Relaxed structures: SrNiO3

Films of SrNiO3 with (001) faces were cut to different thicknesses. Each has the bulk's composition, and bare surfaces. Indices refer to the conventional cell of the ordered crystal (Pnma). The in-plane lattice was held at the bulk's, and all atoms relaxed.

SrNiO3 (Pnma), relaxed in r2SCAN:
{"group": "Pnma", "cell": {"a": 5.322, "b": 7.589, "c": 5.381}, "sites": [["Ni", "4a", 0, 0, 0], ["O", "4c", 0.0062, 0.25, 0.9572], ["O", "8d", 0.2262, 0.5219, 0.7267], ["Sr", "4c", 0.0157, 0.25, 0.4984]]}

SrNiO3 (Pnma), relaxed in PBEsol:
{"group": "Pnma", "cell": {"a": 5.292, "b": 7.607, "c": 5.351}, "sites": [["Ni", "4a", 0, 0, 0], ["O", "4c", 0.0071, 0.25, 0.9567], ["O", "8d", 0.2215, 0.522, 0.7221], ["Sr", "4c", 0.0198, 0.25, 0.4974]]}

The (001) surface of SrNiO3 (Pnma), 5.3 Å film, relaxed in r2SCAN:
20
Lattice="5.3203 0 0 0 7.5861 0 0 0 18.051" pbc="T T F"
O 3.935 3.887 6.652
O 3.935 7.492 6.652
Sr 2.719 1.897 7.274
O 5.3 1.897 7.461
Sr 2.643 5.69 7.572
Ni 5.125 0.037 7.901
Ni 5.125 3.756 7.901
O 0.074 5.69 7.996
O 1.533 0.177 8.613
O 1.533 3.616 8.613
O 4.193 0.177 9.438
O 4.193 3.616 9.438
O 2.734 5.69 10.055
Ni 2.465 0.037 10.15
Ni 2.465 3.756 10.15
Sr 5.303 5.69 10.479
O 2.64 1.897 10.59
Sr 0.059 1.897 10.777
O 1.275 3.887 11.399
O 1.275 7.492 11.399

The (001) surface of SrNiO3 (Pnma), 5.3 Å film, relaxed in PBEsol:
20
Lattice="5.2917 0 0 0 7.6083 0 0 0 18.051" pbc="T T F"
O 3.903 3.894 6.669
O 3.903 7.518 6.669
Sr 2.703 1.902 7.247
O 5.26 1.902 7.436
Sr 2.638 5.706 7.588
Ni 5.102 0.043 7.915
Ni 5.102 3.761 7.915
O 0.08 5.706 8.007
O 1.53 0.185 8.572
O 1.53 3.619 8.572
O 4.176 0.185 9.479
O 4.176 3.619 9.479
O 2.726 5.706 10.044
Ni 2.456 0.043 10.136
Ni 2.456 3.761 10.136
Sr 5.284 5.706 10.463
O 2.614 1.902 10.615
Sr 0.058 1.902 10.804
O 1.257 3.894 11.382
O 1.257 7.518 11.382

The (001) surface of SrNiO3 (Pnma), 8.0 Å film, spin-polarized, relaxed in r2SCAN:
30
Lattice="5.3203 0 0 0 7.5861 0 0 0 20.7252" pbc="T T F"
O 4.029 3.806 6.575
O 4.029 7.573 6.575
O 0.264 1.897 7.537
Sr 2.748 5.69 7.647
Sr 2.811 1.897 7.714
O 0.17 5.69 7.727
Ni 5.257 0.033 7.773
Ni 5.257 3.76 7.773
O 1.539 0.023 8.804
O 1.539 3.77 8.804
O 4.165 0.178 9.213
O 4.165 3.615 9.213
O 2.768 5.69 10.179
Sr 5.286 5.69 10.28
Ni 2.66 0 10.363
Sr 0.034 1.897 10.445
Ni 2.66 3.793 10.363
O 2.553 1.897 10.546
O 1.156 3.971 11.512
O 1.156 7.409 11.512
O 3.781 3.816 11.921
O 3.781 7.563 11.921
O 5.151 1.897 12.998
Ni 0.063 3.826 12.952
Sr 2.51 5.69 13.011
Ni 0.063 7.553 12.952
Sr 2.572 1.897 13.078
O 5.056 5.69 13.188
O 1.291 0.013 14.15
O 1.291 3.78 14.15

The (001) surface of SrNiO3 (Pnma), 8.0 Å film, spin-polarized, relaxed in PBEsol:
30
Lattice="5.2917 0 0 0 7.6083 0 0 0 20.7252" pbc="T T F"
O 4.043 3.834 6.603
O 4.043 7.579 6.603
O 0.286 1.902 7.583
Sr 2.871 1.902 7.683
Sr 2.779 5.706 7.665
Ni 5.268 0.012 7.807
Ni 5.268 3.792 7.807
O 0.236 5.706 7.817
O 1.587 0.075 8.771
O 1.587 3.729 8.771
O 4.161 0.146 9.247
O 4.161 3.658 9.247
O 2.687 5.706 10.155
Sr 5.214 5.706 10.339
Ni 2.646 0 10.363
Sr 0.078 1.902 10.386
Ni 2.646 3.804 10.363
O 2.605 1.902 10.57
O 1.13 3.951 11.478
O 1.13 7.462 11.478
O 3.705 3.88 11.954
O 3.705 7.533 11.954
O 5.056 1.902 12.909
Ni 0.024 3.816 12.918
Ni 0.024 7.596 12.918
Sr 2.421 5.706 13.043
Sr 2.513 1.902 13.06
O 5.005 5.706 13.143
O 1.249 0.029 14.122
O 1.249 3.775 14.122

The (001) surface of SrNiO3 (Pnma), 10.7 Å film, relaxed in r2SCAN:
40
Lattice="5.3203 0 0 0 7.5861 0 0 0 23.3994" pbc="T T F"
O 3.933 3.851 6.592
O 3.933 7.528 6.592
O 0.071 1.897 7.54
Sr 2.754 1.897 7.532
Sr 2.692 5.69 7.633
Ni 5.143 3.797 7.81
O 0.122 5.69 7.836
Ni 5.143 7.582 7.81
O 1.506 0.096 8.712
O 1.506 3.697 8.712
O 4.152 0.071 9.274
O 4.152 3.722 9.274
Ni 2.512 0.011 10.227
Ni 2.512 3.782 10.227
O 2.671 5.69 10.182
O 2.67 1.897 10.405
Sr 5.315 1.897 10.47
Sr 5.237 5.69 10.482
O 1.25 3.847 11.528
O 1.25 7.532 11.528
O 3.91 3.847 11.872
O 3.91 7.532 11.872
Sr 2.655 1.897 12.93
Sr 2.577 5.69 12.917
O 0.01 1.897 12.995
Ni 5.172 0.011 13.172
Ni 5.172 3.782 13.172
O 0.011 5.69 13.218
O 1.492 0.071 14.125
O 1.492 3.722 14.125
O 4.166 0.096 14.688
O 4.166 3.697 14.688
Ni 2.483 3.797 15.589
O 2.782 5.69 15.563
Ni 2.483 7.582 15.589
Sr 0.032 5.69 15.767
Sr 0.094 1.897 15.868
O 2.731 1.897 15.859
O 1.272 3.851 16.807
O 1.272 7.528 16.807

The (001) surface of SrNiO3 (Pnma), 10.7 Å film, relaxed in PBEsol:
40
Lattice="5.2917 0 0 0 7.6083 0 0 0 23.3994" pbc="T T F"
O 3.918 3.878 6.618
O 3.918 7.535 6.618
O 0.059 1.902 7.515
Sr 2.764 1.902 7.503
Sr 2.715 5.706 7.685
Ni 5.139 3.807 7.831
Ni 5.139 7.605 7.831
O 0.158 5.706 7.894
O 1.513 0.112 8.641
O 1.513 3.692 8.641
O 4.132 0.042 9.313
O 4.132 3.762 9.313
Ni 2.471 0.019 10.192
Ni 2.471 3.785 10.192
O 2.615 5.706 10.22
O 2.648 1.902 10.377
Sr 5.243 1.902 10.506
Sr 5.182 5.706 10.531
O 1.239 3.833 11.515
O 1.239 7.579 11.515
O 3.884 3.833 11.885
O 3.884 7.579 11.885
Sr 2.597 1.902 12.894
Sr 2.536 5.706 12.868
O 0.002 1.902 13.022
Ni 5.117 0.019 13.208
Ni 5.117 3.785 13.208
O 5.26 5.706 13.18
O 1.486 0.042 14.087
O 1.486 3.762 14.087
O 4.159 0.112 14.759
O 4.159 3.692 14.759
O 2.804 5.706 15.505
Ni 2.493 3.807 15.568
Ni 2.493 7.605 15.568
Sr 0.07 5.706 15.715
Sr 0.118 1.902 15.897
O 2.705 1.902 15.884
O 1.272 3.878 16.782
O 1.272 7.535 16.782
